Relaxed structures: ScCuS2

In ScCuS2, every Cu atom was replaced by Li or Au. Each began in the structure of ScCuS2, and the atoms and the lattice relaxed within its symmetry.

ScCuS2 (R3m), relaxed in r2SCAN:
{"group": "R3m", "cell": {"a": 3.695, "c": 18.8}, "sites": [["Cu", "3a", 0, 0, 0.9995], ["S", "3a", 0, 0, 0.1179], ["S", "3a", 0, 0, 0.6098], ["Sc", "3a", 0, 0, 0.8559]]}

ScCuS2 (R3m), relaxed in PBEsol:
{"group": "R3m", "cell": {"a": 3.648, "c": 18.673}, "sites": [["Cu", "3a", 0, 0, 0.9992], ["S", "3a", 0, 0, 0.1172], ["S", "3a", 0, 0, 0.6105], ["Sc", "3a", 0, 0, 0.8561]]}

ScLiS2 (R3m), relaxed in r2SCAN:
{"group": "R3m", "cell": {"a": 3.706, "c": 20.014}, "sites": [["Li", "3a", 0, 0, 0.0037], ["S", "3a", 0, 0, 0.122], ["S", "3a", 0, 0, 0.6014], ["Sc", "3a", 0, 0, 0.8559]]}

ScLiS2 (R3m), relaxed in PBEsol:
{"group": "R3m", "cell": {"a": 3.661, "c": 19.936}, "sites": [["Li", "3a", 0, 0, 0.0036], ["S", "3a", 0, 0, 0.1219], ["S", "3a", 0, 0, 0.6014], ["Sc", "3a", 0, 0, 0.8561]]}

ScAuS2 (R3m), unstable to distortion according to a learned potential, relaxed in PBEsol:
{"group": "R3m", "cell": {"a": 3.697, "c": 20.085}, "sites": [["Au", "3a", 0, 0, 0.9933], ["S", "3a", 0, 0, 0.4025], ["S", "3a", 0, 0, 0.8778], ["Sc", "3a", 0, 0, 0.1433]]}
